Computed properties of Cs2PdO2 (Immm)

Cs2PdO2 was built from K2PdSe2 (Immm) by replacing K by Cs, then replacing Se by O.

The geometry is from r2SCAN (VASP, 520 eV cutoff) under symmetry constraints. Single-point runs followed with the hybrid HSE06 (VASP). Values from PBEsol (VASP) follow a separate relaxation.

Computing times, on virtual CPUs of a shared Intel Xeon server
Method | k-points | One run
r2SCAN (VASP) | 8×8×8 | 5.2 min on 1 CPU
PBEsol (VASP) | 8×8×8 | 2 min on 1 CPU
LAK (VASP) | 8×8×8 | 7.7 min on 1 CPU
HLE17 (VASP) | 8×8×8 | 6.2 min on 1 CPU
CAM-B3LYP (VASP) | 4×4×4 | 6.2 min on 12 CPUs
HSE06 (VASP) | 4×4×4 | 5.3 min on 12 CPUs
One run is the wall time to compute the 5-atom cell from scratch, at fixed geometry with those k-points, plus any analysis of its bands, orbitals and charges, which differs between methods.

The crystal is orthorhombic (Immm). Its primitive cell in extended XYZ format, in Å:
5
Lattice="-1.6638 3.1856 4.8259 1.6638 -3.1856 4.8259 1.6638 3.1856 -4.8259" pbc="T T T"
Cs 0 0 3.086
Cs 0 0 6.566
O 0 1.296 0
O 0 5.075 0
Pd 1.664 0 0

Band gap (eV): r2SCAN gives 1.00, HSE06 gives 2.41, PBEsol gives 0.68
Formation energy (eV/atom): r2SCAN gives −1.075, PBEsol gives −1.003
Volume per atom (Å³): r2SCAN gives 20.46, PBEsol gives 19.61
Harmonic-mean electron mass (m_e): r2SCAN gives 1.250, PBEsol gives 1.119
Harmonic-mean hole mass (m_e): r2SCAN gives 1.52, PBEsol gives 1.32

In r2SCAN the gap is indirect; the valence edge is mainly Pd d and O p; the conduction edge is mainly Pd d and O p. CAM-B3LYP typically makes a semiconductor's gap 2.5 eV too wide. The hybrid CAM-B3LYP in the program VASP disagrees on the band gap, giving 5.90 eV. HLE17 in the program VASP disagrees on the harmonic-mean electron mass, giving 1.719 m_e.

At 0 K, the machine-learned potential SevenNet-l3i5+D3(BJ) finds no imaginary vibration in a supercell of 40 atoms.